Relaxed structures: MgGeSbAs

The Mg and Ge atoms of MgGeSbAs were arranged in different patterns on the sites that they share. All patterns used one cell of 16 atoms with 8 of these sites, and the atoms and the lattice relaxed.

MgGeSbAs (C2), relaxed in r2SCAN (VASP):
{"group": "C2", "cell": {"a": 8.746, "b": 11.656, "c": 6.115, "beta": 134.36}, "sites": [["As", "4c", 0.2172, 0.625, 0.4672], ["Ge", "2a", 0, 0.5063, 0], ["Ge", "2b", 0, 0.7436, 0.5], ["Mg", "2a", 0, 0.0174, 0], ["Mg", "2b", 0, 0.2327, 0.5], ["Sb", "4c", 0.2499, 0.875, 0.989]]}

MgGeSbAs (C2), relaxed in PBEsol (VASP):
{"group": "C2", "cell": {"a": 8.757, "b": 11.554, "c": 6.105, "beta": 134.2}, "sites": [["As", "4c", 0.2154, 0.625, 0.4653], ["Ge", "2a", 0, 0.5052, 0], ["Ge", "2b", 0, 0.7446, 0.5], ["Mg", "2a", 0, 0.0197, 0], ["Mg", "2b", 0, 0.2305, 0.5], ["Sb", "4c", 0.2499, 0.875, 0.9907]]}

MgGeSbAs (C2), C2 order with 67% unlike pairs, relaxed in r2SCAN (VASP):
{"group": "C2", "cell": {"a": 8.745, "b": 11.655, "c": 6.115, "beta": 134.36}, "sites": [["As", "4c", 0.2173, 0.375, 0.4672], ["Ge", "2a", 0, 0.4937, 0], ["Ge", "2b", 0, 0.2564, 0.5], ["Mg", "2a", 0, 0.9826, 0], ["Mg", "2b", 0, 0.7673, 0.5], ["Sb", "4c", 0.2499, 0.125, 0.989]]}

MgGeSbAs (C2), C2 order with 67% unlike pairs, relaxed in PBEsol (VASP):
{"group": "C2", "cell": {"a": 8.752, "b": 11.57, "c": 6.102, "beta": 134.2}, "sites": [["As", "4c", 0.2155, 0.625, 0.9656], ["Ge", "2a", 0, 0.5053, 0], ["Ge", "2b", 0, 0.7445, 0.5], ["Mg", "2a", 0, 0.0194, 0], ["Mg", "2b", 0, 0.2307, 0.5], ["Sb", "4c", 0.2499, 0.875, 0.5092]]}

MgGeSbAs (P1), relaxed in PBEsol (VASP):
16
Lattice="-3.0673 -3.0446 -6.1146 -3.0779 -3.093 6.1452 -5.9064 5.8925 -0.02" pbc="T T T"
As -4.448 -1.629 -4.794
As -7.55 1.284 -4.611
Ge -8.95 -0.217 -3.073
Sb -4.531 1.316 -1.483
Sb -7.533 4.237 -1.546
Sb -7.434 -1.643 -1.384
Sb -10.463 1.228 -1.448
Ge -5.952 5.729 -0.127
Ge -2.991 2.858 0.035
Ge -6.072 0.056 0.232
Mg -3.198 -2.896 0.33
As -4.777 -1.35 1.67
As -7.415 1.508 1.659
Mg -6.061 -3.183 2.804
Mg -2.895 -0.09 2.799
Mg -8.971 -0.182 2.855

MgGeSbAs (Ama2), C2 order with 58% unlike pairs, relaxed in PBEsol (VASP):
{"group": "Ama2", "cell": {"a": 8.783, "b": 8.643, "c": 11.778}, "sites": [["As", "4b", 0.25, 0.0264, 0.8734], ["As", "4b", 0.25, 0.4914, 0.8798], ["Ge", "4a", 0, 0, 0.5033], ["Ge", "4b", 0.25, 0.2482, 0.7549], ["Mg", "4a", 0, 0, 0.9708], ["Mg", "4b", 0.25, 0.2675, 0.2672], ["Sb", "8c", 0.0047, 0.2598, 0.6253]]}
